Magnetic moments of AgVW2O8 (C2/c)

The starting structure is that of LiCrW2O8 (C2/c), with Cr replaced by V, and Li replaced by Ag.

VASP relaxed the atoms and the lattice in PBE+U, with PBE PAW potentials (O, V_pv, Ag, W_sv), a 520 eV cutoff, Gaussian smearing of 0.05 eV, U = 3.25 eV on V d, U = 6.2 eV on W d and 3×3×5 k-points along the computed cell's own vectors. r2SCAN was run once at that geometry, with no U, from the same starting spins. The spins are collinear and spin–orbit coupling is left out, so no moment has an orbital part. An atom's moment is the part within a sphere round it, so the atoms' moments needn't add up to the cell's. In a test, such moments on V to Ni lay typically 0.2 to 0.4 μB from measured ordered moments. In a test, a search of spin orders like the one below ended with antiparallel spins for three in four known antiferromagnets, and with parallel ones for seven in eight ferromagnets.

Computing times, on virtual CPUs of a shared Intel Xeon server
Method | k-points | Work | Runs | Total CPU time
PBE+U (VASP) | 3×3×5 | 1 cell of 24 atoms, relaxed | 3 | 2 h
r2SCAN (VASP) | 3×3×5 | 1 cell of 24 atoms, fixed geometry | 1 | 93 min
A total includes any relaxation, mostly from another method's geometry, and further runs for band edges, spin states, other properties or references, whose cells and meshes can differ.

The PBE+U formation energy is against the pure elements, each relaxed by the same method but with no U on V or W. It includes the fitted corrections of Wang et al. (2021) that the Materials Project uses: −0.687 eV for each O, −1.700 eV for each V and −4.438 eV for each W. In a test on known compounds, such values lay typically 0.05 eV per atom from measured enthalpies, and over 0.18 in one case of ten. It doesn't show whether the crystal is stable against other compounds.

Net spin moment of the 24-atom cell: PBE+U gives 4.00 μB, r2SCAN gives 4.00 μB
Formation energy: PBE+U gives −2.025 eV/atom
Volume: PBE+U gives 12.36 Å³ per atom

In PBE+U the state given has parallel spins, and a gap at the computed k-points. Its spins started with sizes of 3 μB on V and 0.6 μB on W. The crystal was first relaxed from a start with parallel spins, and one other pattern of signs was then tried at that geometry. The first state is the one given. The other had antiparallel spins that cancel, and lay within 1 meV per atom of V of it, above or below. So small a difference leaves the true order open. The relaxation kept the symmetry of the atoms and their starting spins. Any distortions of under 0.02 Å were then averaged out.

The crystal is monoclinic (C2/c). Its 24-atom cell in fractional coordinates:
a, b, c = 7.658, 7.658, 5.144 Å; α, β, γ = 90.71°, 90.71°, 100.49°
O 0.429 0.3026 0.4114
O 0.6974 0.571 0.0886
O 0.571 0.6974 0.5886
O 0.3026 0.429 0.9114
O 0.5598 0.2144 0.9139
O 0.7856 0.4402 0.5861
O 0.4402 0.7856 0.0861
O 0.2144 0.5598 0.4139
O 0.8815 0.8009 0.4626
O 0.1991 0.1185 0.0374
O 0.1185 0.1991 0.5374
O 0.8009 0.8815 0.9626
O 0.0599 0.6692 0.8604
O 0.3308 0.9401 0.6395
O 0.9401 0.3308 0.1396
O 0.6692 0.0599 0.3604
V 0.6768 0.3232 0.25
V 0.3232 0.6768 0.75
Ag 0.8499 0.1501 0.75
Ag 0.1501 0.8499 0.25
W 0.3459 0.1748 0.7361
W 0.8252 0.6541 0.7639
W 0.6541 0.8252 0.2639
W 0.1748 0.3459 0.2361

Spin moments in μB, in the same order of atoms:
PBE+U: −0.01 −0.01 −0.01 −0.01 −0.02 −0.02 −0.02 −0.02 0.00 0.00 0.00 0.00 −0.01 −0.01 −0.01 −0.01 1.87 1.87 0.00 0.00 0.05 0.05 0.05 0.05
r2SCAN: −0.01 −0.01 −0.01 −0.01 −0.02 −0.02 −0.02 −0.02 0.00 0.00 0.00 0.00 −0.01 −0.01 −0.01 −0.01 1.79 1.79 0.00 0.00 0.08 0.08 0.08 0.08